Relaxed structures: MgSiAs2

Biaxial strain was applied to MgSiAs2 in the (001) plane. Positive strain is tensile. The atoms and the rest of the lattice relaxed, so that the only stress is the imposed one.

MgSiAs2 (I-42d), relaxed in B3PW91 (VASP):
{"group": "I-42d", "cell": {"a": 5.92, "c": 10.736}, "sites": [["As", "8d", 0.2134, 0.75, 0.625], ["Mg", "4a", 0, 0, 0], ["Si", "4b", 0, 0, 0.5]]}

MgSiAs2 (I-42d), -3% biaxial strain in the (001) plane, relaxed in HSE06 (our DFT code):
{"group": "I-42d", "cell": {"a": 5.743, "c": 11.118}, "sites": [["As", "8d", 0.2153, 0.75, 0.625], ["Mg", "4a", 0, 0, 0], ["Si", "4b", 0, 0, 0.5]]}

MgSiAs2 (I-42d), -3% biaxial strain in the (001) plane, relaxed in PBEsol (our DFT code):
{"group": "I-42d", "cell": {"a": 5.754, "c": 11.06}, "sites": [["As", "8d", 0.2157, 0.75, 0.625], ["Mg", "4a", 0, 0, 0], ["Si", "4b", 0, 0, 0.5]]}

MgSiAs2 (I-42d), -3% biaxial strain in the (001) plane, relaxed in r2SCAN (our DFT code):
{"group": "I-42d", "cell": {"a": 5.739, "c": 11.122}, "sites": [["As", "8d", 0.216, 0.75, 0.625], ["Mg", "4a", 0, 0, 0], ["Si", "4b", 0, 0, 0.5]]}

MgSiAs2 (I-42d), -3% biaxial strain in the (001) plane, relaxed in LDA (VASP):
{"group": "I-42d", "cell": {"a": 5.707, "c": 11.047}, "sites": [["As", "8d", 0.2176, 0.75, 0.625], ["Mg", "4a", 0, 0, 0], ["Si", "4b", 0, 0, 0.5]]}

MgSiAs2 (I-42d), -3% biaxial strain in the (001) plane, relaxed in r2SCAN+D3(BJ) (VASP):
{"group": "I-42d", "cell": {"a": 5.711, "c": 11.059}, "sites": [["As", "8d", 0.2169, 0.75, 0.625], ["Mg", "4a", 0, 0, 0], ["Si", "4b", 0, 0, 0.5]]}

MgSiAs2 (I-42d), -3% biaxial strain in the (001) plane, relaxed in B3PW91 (VASP):
{"group": "I-42d", "cell": {"a": 5.742, "c": 11.156}, "sites": [["As", "8d", 0.2161, 0.75, 0.625], ["Mg", "4a", 0, 0, 0], ["Si", "4b", 0, 0, 0.5]]}

MgSiAs2 (I-42d), -1.5% biaxial strain in the (001) plane, relaxed in HSE06 (our DFT code):
{"group": "I-42d", "cell": {"a": 5.831, "c": 10.91}, "sites": [["As", "8d", 0.214, 0.75, 0.625], ["Mg", "4a", 0, 0, 0], ["Si", "4b", 0, 0, 0.5]]}

MgSiAs2 (I-42d), -1.5% biaxial strain in the (001) plane, relaxed in PBEsol (our DFT code):
{"group": "I-42d", "cell": {"a": 5.843, "c": 10.834}, "sites": [["As", "8d", 0.2144, 0.75, 0.625], ["Mg", "4a", 0, 0, 0], ["Si", "4b", 0, 0, 0.5]]}

MgSiAs2 (I-42d), -1.5% biaxial strain in the (001) plane, relaxed in r2SCAN (our DFT code):
{"group": "I-42d", "cell": {"a": 5.827, "c": 10.913}, "sites": [["As", "8d", 0.2147, 0.75, 0.625], ["Mg", "4a", 0, 0, 0], ["Si", "4b", 0, 0, 0.5]]}

MgSiAs2 (I-42d), -1.5% biaxial strain in the (001) plane, relaxed in LDA (VASP):
{"group": "I-42d", "cell": {"a": 5.795, "c": 10.824}, "sites": [["As", "8d", 0.2164, 0.75, 0.625], ["Mg", "4a", 0, 0, 0], ["Si", "4b", 0, 0, 0.5]]}

MgSiAs2 (I-42d), -1.5% biaxial strain in the (001) plane, relaxed in r2SCAN+D3(BJ) (VASP):
{"group": "I-42d", "cell": {"a": 5.799, "c": 10.844}, "sites": [["As", "8d", 0.2156, 0.75, 0.625], ["Mg", "4a", 0, 0, 0], ["Si", "4b", 0, 0, 0.5]]}

MgSiAs2 (I-42d), -1.5% biaxial strain in the (001) plane, relaxed in B3PW91 (VASP):
{"group": "I-42d", "cell": {"a": 5.831, "c": 10.951}, "sites": [["As", "8d", 0.2148, 0.75, 0.625], ["Mg", "4a", 0, 0, 0], ["Si", "4b", 0, 0, 0.5]]}

MgSiAs2 (I-42d), +1.5% biaxial strain in the (001) plane, relaxed in HSE06 (our DFT code):
{"group": "I-42d", "cell": {"a": 6.009, "c": 10.457}, "sites": [["As", "8d", 0.2113, 0.75, 0.625], ["Mg", "4a", 0, 0, 0], ["Si", "4b", 0, 0, 0.5]]}

MgSiAs2 (I-42d), +1.5% biaxial strain in the (001) plane, relaxed in PBEsol (our DFT code):
{"group": "I-42d", "cell": {"a": 6.021, "c": 10.336}, "sites": [["As", "8d", 0.2119, 0.75, 0.625], ["Mg", "4a", 0, 0, 0], ["Si", "4b", 0, 0, 0.5]]}

MgSiAs2 (I-42d), +1.5% biaxial strain in the (001) plane, relaxed in r2SCAN (our DFT code):
{"group": "I-42d", "cell": {"a": 6.005, "c": 10.46}, "sites": [["As", "8d", 0.212, 0.75, 0.625], ["Mg", "4a", 0, 0, 0], ["Si", "4b", 0, 0, 0.5]]}

MgSiAs2 (I-42d), +1.5% biaxial strain in the (001) plane, relaxed in LDA (VASP):
{"group": "I-42d", "cell": {"a": 5.972, "c": 10.334}, "sites": [["As", "8d", 0.2139, 0.75, 0.625], ["Mg", "4a", 0, 0, 0], ["Si", "4b", 0, 0, 0.5]]}

MgSiAs2 (I-42d), +1.5% biaxial strain in the (001) plane, relaxed in r2SCAN+D3(BJ) (VASP):
{"group": "I-42d", "cell": {"a": 5.976, "c": 10.377}, "sites": [["As", "8d", 0.213, 0.75, 0.625], ["Mg", "4a", 0, 0, 0], ["Si", "4b", 0, 0, 0.5]]}

MgSiAs2 (I-42d), +1.5% biaxial strain in the (001) plane, relaxed in B3PW91 (VASP):
{"group": "I-42d", "cell": {"a": 6.009, "c": 10.51}, "sites": [["As", "8d", 0.212, 0.75, 0.625], ["Mg", "4a", 0, 0, 0], ["Si", "4b", 0, 0, 0.5]]}

MgSiAs2 (I-42d), +3% biaxial strain in the (001) plane, relaxed in HSE06 (our DFT code):
{"group": "I-42d", "cell": {"a": 6.098, "c": 10.213}, "sites": [["As", "8d", 0.2099, 0.75, 0.625], ["Mg", "4a", 0, 0, 0], ["Si", "4b", 0, 0, 0.5]]}

MgSiAs2 (I-42d), +3% biaxial strain in the (001) plane, relaxed in PBEsol (our DFT code):
{"group": "I-42d", "cell": {"a": 6.11, "c": 10.064}, "sites": [["As", "8d", 0.2106, 0.75, 0.625], ["Mg", "4a", 0, 0, 0], ["Si", "4b", 0, 0, 0.5]]}

MgSiAs2 (I-42d), +3% biaxial strain in the (001) plane, relaxed in r2SCAN (our DFT code):
{"group": "I-42d", "cell": {"a": 6.094, "c": 10.218}, "sites": [["As", "8d", 0.2106, 0.75, 0.625], ["Mg", "4a", 0, 0, 0], ["Si", "4b", 0, 0, 0.5]]}

MgSiAs2 (I-42d), +3% biaxial strain in the (001) plane, relaxed in LDA (VASP):
{"group": "I-42d", "cell": {"a": 6.06, "c": 10.066}, "sites": [["As", "8d", 0.2127, 0.75, 0.625], ["Mg", "4a", 0, 0, 0], ["Si", "4b", 0, 0, 0.5]]}

MgSiAs2 (I-42d), +3% biaxial strain in the (001) plane, relaxed in r2SCAN+D3(BJ) (VASP):
{"group": "I-42d", "cell": {"a": 6.064, "c": 10.124}, "sites": [["As", "8d", 0.2117, 0.75, 0.625], ["Mg", "4a", 0, 0, 0], ["Si", "4b", 0, 0, 0.5]]}

MgSiAs2 (I-42d), +3% biaxial strain in the (001) plane, relaxed in B3PW91 (VASP):
{"group": "I-42d", "cell": {"a": 6.097, "c": 10.272}, "sites": [["As", "8d", 0.2106, 0.75, 0.625], ["Mg", "4a", 0, 0, 0], ["Si", "4b", 0, 0, 0.5]]}

MgSiAs2 (I-42d), +3% biaxial strain in the (001) plane, other dimensions held, relaxed in HSE06 (our DFT code):
{"group": "I-42d", "cell": {"a": 6.098, "c": 10.69}, "sites": [["As", "8d", 0.2094, 0.75, 0.625], ["Mg", "4a", 0, 0, 0], ["Si", "4b", 0, 0, 0.5]]}

MgSiAs2 (I-42d), +3% biaxial strain in the (001) plane, other dimensions held, relaxed in PBEsol (our DFT code):
{"group": "I-42d", "cell": {"a": 6.11, "c": 10.593}, "sites": [["As", "8d", 0.2099, 0.75, 0.625], ["Mg", "4a", 0, 0, 0], ["Si", "4b", 0, 0, 0.5]]}

MgSiAs2 (I-42d), +3% biaxial strain in the (001) plane, other dimensions held, relaxed in r2SCAN (our DFT code):
{"group": "I-42d", "cell": {"a": 6.094, "c": 10.692}, "sites": [["As", "8d", 0.2102, 0.75, 0.625], ["Mg", "4a", 0, 0, 0], ["Si", "4b", 0, 0, 0.5]]}

MgSiAs2 (I-42d), +3% biaxial strain in the (001) plane, other dimensions held, relaxed in LDA (VASP):
{"group": "I-42d", "cell": {"a": 6.06, "c": 10.586}, "sites": [["As", "8d", 0.2119, 0.75, 0.625], ["Mg", "4a", 0, 0, 0], ["Si", "4b", 0, 0, 0.5]]}

MgSiAs2 (I-42d), +3% biaxial strain in the (001) plane, other dimensions held, relaxed in r2SCAN+D3(BJ) (VASP):
{"group": "I-42d", "cell": {"a": 6.064, "c": 10.617}, "sites": [["As", "8d", 0.2113, 0.75, 0.625], ["Mg", "4a", 0, 0, 0], ["Si", "4b", 0, 0, 0.5]]}

MgSiAs2 (I-42d), +3% biaxial strain in the (001) plane, other dimensions held, relaxed in B3PW91 (VASP):
{"group": "I-42d", "cell": {"a": 6.097, "c": 10.735}, "sites": [["As", "8d", 0.2103, 0.75, 0.625], ["Mg", "4a", 0, 0, 0], ["Si", "4b", 0, 0, 0.5]]}
